Relaxed structures: YCrO3

Films of YCrO3 with (001) faces were cut to different thicknesses. Each has the bulk's composition, and bare surfaces. Indices refer to the conventional cell of the ordered crystal (Pnma). The in-plane lattice was held at the bulk's, and all atoms relaxed.

The (001) surface of YCrO3 (Pnma), 5.2 Å film, spin-polarized, not the ground state, relaxed in r2SCAN (VASP):
20
Lattice="5.5477 0 0 0 7.5529 0 0 0 17.5914" pbc="T T F"
O 0.972 3.975 6.645
O 0.972 7.355 6.645
O 2.624 1.888 7.043
Y 0.395 1.888 7.459
Y 5.478 5.665 7.503
Cr 2.631 0.045 7.564
Cr 2.631 3.732 7.564
O 3.111 5.665 7.834
O 4.462 0.378 8.401
O 4.462 3.399 8.401
O 1.688 0.378 9.191
O 1.688 3.399 9.191
O 0.337 5.665 9.757
Cr 5.405 0.045 10.028
Cr 5.405 3.732 10.028
Y 3.169 1.888 10.132
Y 2.704 5.665 10.089
O 5.397 1.888 10.548
O 3.746 3.975 10.946
O 3.746 7.355 10.946

The (001) surface of YCrO3 (Pnma), 7.8 Å film, spin-polarized, not the ground state, relaxed in r2SCAN (VASP):
30
Lattice="5.5477 0 0 0 7.5529 0 0 0 20.1896" pbc="T T F"
O 0.885 3.959 6.637
O 0.885 7.37 6.637
O 2.564 1.888 7.023
Y 0.3 1.888 7.42
Y 5.322 5.665 7.409
Cr 2.575 0.032 7.528
Cr 2.575 3.744 7.528
O 3.02 5.665 7.785
O 4.398 0.423 8.49
O 4.398 3.353 8.49
O 1.695 0.384 9.17
O 1.695 3.392 9.17
O 0.226 5.665 9.525
Y 3.159 1.888 9.984
Cr 0 0 10.095
Cr 0 3.776 10.095
Y 2.388 5.665 10.206
O 5.322 1.888 10.664
O 3.853 4.161 11.02
O 3.853 7.168 11.02
O 1.15 4.2 11.7
O 1.15 7.13 11.7
O 2.528 1.888 12.404
Cr 2.972 3.809 12.662
Cr 2.972 7.521 12.662
Y 0.226 1.888 12.781
Y 5.248 5.665 12.77
O 2.983 5.665 13.166
O 4.663 0.183 13.552
O 4.663 3.594 13.552

The (001) surface of YCrO3 (Pnma), 10.4 Å film, spin-polarized, not the ground state, relaxed in r2SCAN (VASP):
40
Lattice="5.5477 0 0 0 7.5529 0 0 0 22.7879" pbc="T T F"
O 0.916 3.953 6.626
O 0.916 7.376 6.626
O 2.597 1.888 7.02
Y 0.334 1.888 7.42
Y 5.359 5.665 7.399
Cr 2.606 0.034 7.513
Cr 2.606 3.743 7.513
O 3.053 5.665 7.764
O 4.431 0.407 8.478
O 4.431 3.37 8.478
O 1.741 0.362 9.168
O 1.741 3.415 9.168
O 0.264 5.665 9.512
Y 3.22 1.888 9.956
Cr 0.016 0 10.087
Cr 0.016 3.777 10.087
Y 2.469 5.665 10.135
O 5.38 1.888 10.664
O 3.915 4.225 11.104
O 3.915 7.104 11.104
O 1.142 4.225 11.684
O 1.142 7.104 11.684
O 2.606 1.888 12.124
Cr 2.79 0 12.701
Cr 2.79 3.777 12.701
Y 5.243 5.665 12.653
Y 0.446 1.888 12.832
O 3.038 5.665 13.276
O 4.515 0.362 13.619
O 4.515 3.415 13.619
O 1.657 0.407 14.31
O 1.657 3.37 14.31
O 0.279 5.665 15.024
Cr 5.38 0.034 15.275
Cr 5.38 3.743 15.275
Y 3.107 1.888 15.368
Y 2.585 5.665 15.388
O 5.371 1.888 15.768
O 3.69 3.953 16.162
O 3.69 7.376 16.162
